Crystal record: Zr2SeS (Pc)

This crystal was modelled from ZrS (I41md) by replacing 50% of the S by Se in an ordered pattern.

The geometry is from r2SCAN (VASP, 450 eV cutoff) under symmetry constraints. Single-point runs followed with the hybrid HSE06 (our DFT code). Values from PBEsol (GPAW) follow a separate relaxation.

Computing times, on virtual CPUs of a shared AMD EPYC server
Method | k-points | One run
r2SCAN (VASP) | 5×5×5 | not given
PBEsol (GPAW) | 5×5×5 | not given
r2SCAN+SOC (our DFT code) | 5×5×5 | 3.3 min on 2 CPUs
mTASK (VASP) | 5×5×5 | not given
HSE06 (our DFT code) | 3×3×3 | 55 s on 1 CPU
HSE03 (VASP) | 3×3×3 | not given
RPA@r2SCAN (VASP) | n/a | not given
One run is the wall time to compute the 8-atom cell from scratch, at fixed geometry with those k-points, plus any analysis of its bands, orbitals and charges, which differs between methods. The RPA's time for a cell covers about twenty starts of its program, on the primitive cell and several k-meshes, which count as one run.

The formation energy's elemental references include the S8 molecule. Optical values are for the mean permittivity over polarisations, from direct transitions, broadened by 0.1 eV or more, and lack excitons, local fields and phonons. They have a k-mesh of their own (8×8×8), which can leave them a few per cent off. For HSE06 they come from the transitions of r2SCAN, all moved by the difference between the direct gaps, which can jump by a few tenths of an eV where that gap changes its k-point or its bands. The onset of absorption is not the band gap. In tests on known crystals, it was typically 23% too low in PBEsol and 8% too low in r2SCAN, but 9% too high with the hybrid HSE06.

data_Zr2SeS
_symmetry_space_group_name_H-M 'Pc'
_symmetry_Int_Tables_number 7
_cell_length_a 4.982
_cell_length_b 4.981
_cell_length_c 6.622
_cell_angle_alpha 90
_cell_angle_beta 112.07
_cell_angle_gamma 90
loop_
_atom_site_label
_atom_site_fract_x
_atom_site_fract_y
_atom_site_fract_z
Se1 0.4131 0.3766 0.3311
S1 0.9192 0.126 0.8352
Zr1 0.9951 0.3696 0.4995
Zr2 0.5058 0.1209 0.0007

Zr has 3 S at 2.67 to 2.71 and 3 Se at 2.69 to 2.72 Å.

Property | r2SCAN | HSE06 | PBEsol
Band gap (eV) | 0.08 | 0.21 | 0.00
Formation energy (eV/atom) | −1.674 | n/a | −1.622
Volume per atom (Å³) | 19.03 | n/a | 18.32
Onset of strong absorption (10 per μm), in eV | 0.76 | 0.36 | n/a
Reflectance at 589 nm (%) | 46.5 | 49.7 | 45.9
Refractive index at 589 nm | 3.31 | 3.30 | 3.32

The tight-binding model GFN1-xTB disagrees on the volume per atom, giving 20.94 Å³.

At 0 K, PBEsol in the program VASP finds no imaginary vibration at the zone centre. Its r2SCAN energy of mixing from ZrS and ZrSe in the I41md structure is +25 meV/atom. The RPA's numerical error is about 5 meV per atom in a crystal with a clear gap and 15 in one without, or at times three times that, so it doesn't resolve smaller differences. In RPA@r2SCAN (VASP), at the r2SCAN geometry, this crystal's formation energy from the elements is −1.687 eV/atom, and its energy of mixing from ZrS and ZrSe in the I41md structure is 32.5 meV/atom.